Relaxed structures: WMoS4

A uniaxial stress strained a sheet of WMoS4 along a shortest lattice vector. Positive strain is tensile. The atoms and the rest of the lattice relaxed, so that the only stress is the imposed one.

A sheet of WMoS4, -1.5% uniaxial strain along a shortest lattice vector, relaxed in PBE (VASP):
6
Lattice="0 -5.5373 0 3.1381 0 0 0 0 16.1392" pbc="T T F"
S 0 -3.69 6.497
S 1.569 -0.92 6.497
W 1.569 -4.624 8.07
Mo 0 -1.844 8.07
S 0 -3.69 9.642
S 1.569 -0.92 9.642

A sheet of WMoS4, -0.75% uniaxial strain along a shortest lattice vector, relaxed in PBE (VASP):
6
Lattice="0 -5.5283 0 3.162 0 0 0 0 16.1392" pbc="T T F"
S 0 -3.685 6.5
S 1.581 -0.919 6.5
W 1.581 -4.614 8.07
Mo 0 -1.839 8.07
S 0 -3.685 9.639
S 1.581 -0.919 9.639

A sheet of WMoS4, +0.75% uniaxial strain along a shortest lattice vector, relaxed in PBE (VASP):
6
Lattice="0 -5.509 0 3.2098 0 0 0 0 16.1392" pbc="T T F"
S 0 -3.674 6.506
S 1.605 -0.917 6.506
W 1.605 -4.594 8.07
Mo 0 -1.829 8.07
S 0 -3.674 9.633
S 1.605 -0.917 9.633

A sheet of WMoS4, +1.5% uniaxial strain along a shortest lattice vector, relaxed in PBE (VASP):
6
Lattice="0 -5.4992 0 3.2337 0 0 0 0 16.1392" pbc="T T F"
S 0 -3.669 6.51
S 1.617 -0.916 6.509
W 1.617 -4.584 8.07
Mo 0 -1.824 8.07
S 0 -3.669 9.63
S 1.617 -0.916 9.63

A sheet of WMoS4, +1.5% uniaxial strain along a shortest lattice vector, other dimensions held, relaxed in PBE (VASP):
6
Lattice="0 -5.5186 0 3.2337 0 0 0 0 16.1392" pbc="T T F"
S 0 -3.682 6.511
S 1.617 -0.919 6.511
W 1.617 -4.601 8.07
Mo 0 -1.831 8.07
S 0 -3.682 9.628
S 1.617 -0.919 9.628
